Relaxed structures: Pd

In pure Pd, every Pd atom was replaced by Ni or Ru. Each began in the structure of Pd, and the atoms and the lattice relaxed within its symmetry.

Pd (Fm-3m), relaxed in PBEsol (CP2K):
{"group": "Fm-3m", "cell": {"a": 3.888}, "sites": [["Pd", "4a", 0, 0, 0]]}

Ru (Fm-3m), relaxed in PBEsol (CP2K):
{"group": "Fm-3m", "cell": {"a": 3.782}, "sites": [["Ru", "4a", 0, 0, 0]]}
